Computed properties of LaFe2Si (P63/mmc)

The starting structure is a calculated one from the Alexandria database (agm002317166).

The geometry is from r2SCAN (our DFT code, 500 eV cutoff) under symmetry constraints. Values from PBEsol (our DFT code) and the machine-learned potential PET-OMat-S follow a separate relaxation.

Computing times, on virtual CPUs of a shared AMD EPYC server
Method | k-points | One run
r2SCAN (our DFT code) | 10×10×4 | 93 s on 1 CPU
PBEsol (our DFT code) | 10×10×4 | 48 s on 1 CPU
r2SCAN+SOC (VASP) | 10×10×4 | not given
LAK (VASP) | 10×10×4 | not given
HSE06 (our DFT code) | 8×8×3 | 48 s on 8 CPUs
PET-OMat-S | n/a | under 1 s on 1 CPU
PBEsol+DMFT (w2dynamics) | 12×12×4 | not given
One run is the wall time to compute the 8-atom cell from scratch, at fixed geometry with those k-points, plus any analysis of its bands, orbitals and charges, which differs between methods. DMFT's k-points and times are for primitive cells, which can have fewer atoms, and one run covers its bands and all the iterations of its loop.

r2SCAN tends to overstate a metal's moments. Bulk LaFe2Si was computed with parallel spins. At its relaxed geometry under PBEsol, one antiparallel start ends within 15 meV per magnetic atom, so the true order is left open. That test may not hold for r2SCAN, which finds much larger moments.

Formation energy (eV/atom): r2SCAN gives −0.217, PBEsol gives −0.371, PET-OMat-S gives −0.349
Spin moment per atom (μB): r2SCAN gives 0.80, PBEsol gives 0.58
Volume per atom (Å³): r2SCAN gives 18.81, PBEsol gives 17.79, PET-OMat-S gives 18.57
Bulk modulus (GPa): r2SCAN gives 63, PBEsol gives 113, PET-OMat-S gives 94

It has no band gap in r2SCAN. LAK in the program VASP disagrees on the spin moment per atom, giving 1.11 μB. Dynamical mean-field theory (PBEsol+DMFT in w2dynamics; U = 6.6 eV and J = 0.82 eV on Fe d; no 4f states) describes the paramagnet at 600 K. Such results depend on U and J. The paramagnet is a metal whose quasiparticles are damped, so its mass enhancement is rough. It has a mass enhancement of 2.7 and unscreened d moments of up to 1.1 μB.

At 0 K, PBEsol finds no imaginary vibration at the zone centre.

The crystal is hexagonal (P63/mmc). Its primitive cell in JSON:
{"lattice_angstrom": [[4.0982, 0.0, 0.0], [-2.0491, 3.5491, 0.0], [0.0, 0.0, 10.3446]], "species": ["Si", "Si", "Fe", "Fe", "Fe", "Fe", "La", "La"], "fractional": [[0.0, 0.0, 0.0], [0.0, 0.0, 0.5], [0.3333, 0.6667, 0.5255], [0.6667, 0.3333, 0.4745], [0.6667, 0.3333, 0.0255], [0.3333, 0.6667, 0.9745], [0.3333, 0.6667, 0.25], [0.6667, 0.3333, 0.75]]}